Relaxed structures: Li3PO4

In Li3PO4, every P atom was replaced by N or As. Each began in the structure of Li3PO4, and the atoms and the lattice relaxed within its symmetry.

Li3PO4 (Pnma), relaxed in PBE (VASP):
{"group": "Pnma", "cell": {"a": 10.561, "b": 6.148, "c": 4.98}, "sites": [["Li", "4c", 0.0747, 0.25, 0.7019], ["Li", "8d", 0.1638, 0.5019, 0.3022], ["O", "4c", 0.0502, 0.25, 0.2973], ["O", "4c", 0.0893, 0.75, 0.1203], ["O", "8d", 0.1588, 0.5429, 0.7039], ["P", "4c", 0.0886, 0.75, 0.8069]]}

Li3AsO4 (Pnma), relaxed in PBE (VASP):
{"group": "Pnma", "cell": {"a": 10.892, "b": 6.343, "c": 5.146}, "sites": [["As", "4c", 0.0869, 0.75, 0.8124], ["Li", "4c", 0.0775, 0.25, 0.694], ["Li", "8d", 0.1653, 0.5039, 0.3101], ["O", "4c", 0.0616, 0.25, 0.3006], ["O", "4c", 0.0868, 0.75, 0.1485], ["O", "8d", 0.163, 0.5287, 0.7027]]}

Li3AsO4 (Pnma), held on the lattice of Li3PO4, relaxed in PBE (VASP):
{"group": "Pnma", "cell": {"a": 10.561, "b": 6.148, "c": 4.98}, "sites": [["As", "4c", 0.0855, 0.75, 0.8192], ["Li", "4c", 0.0799, 0.25, 0.6931], ["Li", "8d", 0.1667, 0.5052, 0.3163], ["O", "4c", 0.0669, 0.25, 0.2928], ["O", "4c", 0.0862, 0.75, 0.1638], ["O", "8d", 0.1636, 0.5238, 0.707]]}
